Relaxed structures: Tl2Ba2CuO6

In Tl2Ba2CuO6, every Ba atom was replaced by Cd or Pb. Each began in the structure of Tl2Ba2CuO6, and the atoms and the lattice relaxed within its symmetry.

Tl2Pb2CuO6 (I4/mmm), held on the lattice of Tl2Ba2CuO6, relaxed in PBE:
{"group": "I4/mmm", "cell": {"a": 3.905, "c": 23.815}, "sites": [["Cu", "2b", 0, 0, 0.5], ["O", "4c", 0, 0.5, 0], ["O", "4e", 0, 0, 0.2131], ["O", "4e", 0, 0, 0.3859], ["Pb", "4e", 0, 0, 0.0761], ["Tl", "4e", 0, 0, 0.3001]]}
